Crystal record: Sn3ZnO4 (I4mm)

The starting structure is that of SnO (P4/nmm), with 1/4 of the Sn replaced by Zn in one ordered arrangement.

PBE+D3(BJ): plane-wave DFT (VASP), gave the structure
MACE-MPA-0+D3(BJ): machine-learned potential, relaxed for itself

data_Sn3ZnO4
_symmetry_space_group_name_H-M 'I4mm'
_symmetry_Int_Tables_number 107
_cell_length_a 5.442
_cell_length_b 5.442
_cell_length_c 9.213
_cell_angle_alpha 90
_cell_angle_beta 90
_cell_angle_gamma 90
loop_
_atom_site_label
_atom_site_fract_x
_atom_site_fract_y
_atom_site_fract_z
O1 0.2476 0.2476 0.2573
Zn1 0 0 0.8182
Sn1 0 0 0.3847
Sn2 0 0.5 0.1339

Zn has 4 O at 2.02 Å; Sn has 4 O at 2.23 to 2.24 Å.

Property | Method and value
Formation energy (eV/atom) | PBE+D3(BJ) gives −1.270, MACE-MPA-0+D3(BJ) gives −1.388
Mean static permittivity | PBE+D3(BJ) gives 16.5
Mean electronic permittivity | PBE+D3(BJ) gives 7.46

At 0 K, PBE+D3(BJ) finds it unstable against strain.

Computing times, on virtual CPUs of a shared server
Method | k-points | One run
PBE+D3(BJ) (VASP) | 6×6×6 | 3 min on 2 CPUs
MACE-MPA-0+D3(BJ) | n/a | under 1 s on 1 CPU
One run is the wall time to compute the 8-atom cell from scratch, at fixed geometry with those k-points, plus any analysis of its bands, orbitals and charges, which differs between methods.